Relaxed structures: RuCoNi2

In RuCoNi2, every Ru atom was replaced by Fe or Ag. Each began in the structure of RuCoNi2, and the atoms and the lattice relaxed within its symmetry.

FeCoNi2 (Imm2), held on the lattice of RuCoNi2, spin-polarized, relaxed in PBEsol (VASP):
{"group": "Imm2", "cell": {"a": 2.516, "b": 8.171, "c": 4.381}, "sites": [["Co", "2b", 0, 0.5, 0.6664], ["Fe", "2a", 0, 0, 0.6659], ["Ni", "4d", 0, 0.2484, 0.3338]]}
